Computed properties of Cu4ZnCoPb2Se8 (Amm2)

This crystal was derived from Cu2CoSnSe4 (I-42m) by replacing Sn by Pb, then replacing 50% of the Co by Zn in an ordered pattern.

GPAW relaxed the cell in PBEsol, with GPAW's PBE PAW data sets, plane waves to 650 eV, Gaussian smearing of 0.1 eV. That geometry also served for the hybrid HSE06 (VASP). A copy was also relaxed with the machine-learned potential MACE-MPA-0.

Computing times, on virtual CPUs of a shared Intel Xeon server
Method | k-points | One run
PBEsol (GPAW) | 5×5×4 | 6.4 min on 8 CPUs
r2SCAN (VASP) | 5×5×4 | not given
HSE06 (VASP) | 3×3×2 | not given
MACE-MPA-0 | n/a | under 1 s on 1 CPU
One run is the wall time to compute the 16-atom cell from scratch, at fixed geometry with those k-points, plus any analysis of its bands, orbitals and charges, which differs between methods.

The spins were started parallel, and another order may lie lower.

data_Cu4ZnCoPb2Se8
_symmetry_space_group_name_H-M 'Amm2'
_symmetry_Int_Tables_number 38
_cell_length_a 8.145
_cell_length_b 8.162
_cell_length_c 10.996
_cell_angle_alpha 90
_cell_angle_beta 90
_cell_angle_gamma 90
loop_
_atom_site_label
_atom_site_fract_x
_atom_site_fract_y
_atom_site_fract_z
Zn1 0 0 0.005
Co1 0.5 0 0.4951
Cu1 0.2548 0.2525 0.2503
Se1 0.2943 0 0.3561
Se2 0.2336 0 0.8654
Se3 0 0.2329 0.1433
Se4 0.5 0.2939 0.1335
Pb1 0 0 0.4888
Pb2 0.5 0 0.0134

At 0 K, MACE-MPA-0 finds no imaginary vibration at the zone centre. Its PBEsol energy of mixing from Cu2CoPbSe4 and Cu2ZnPbSe4 in the I-42m structure is −6 meV/atom.

Method | Formation energy (eV/atom) | Spin moment per atom (μB) | Volume per atom (Å³) | Bulk modulus (GPa)
PBEsol | −0.233 | 0.09 | 22.84 | n/a
HSE06 | n/a | 0.15 | n/a | n/a
MACE-MPA-0 | −0.259 | n/a | 24.27 | 48

It has no band gap in PBEsol, and the states at the Fermi level are mainly Co d, Se p and Cu d.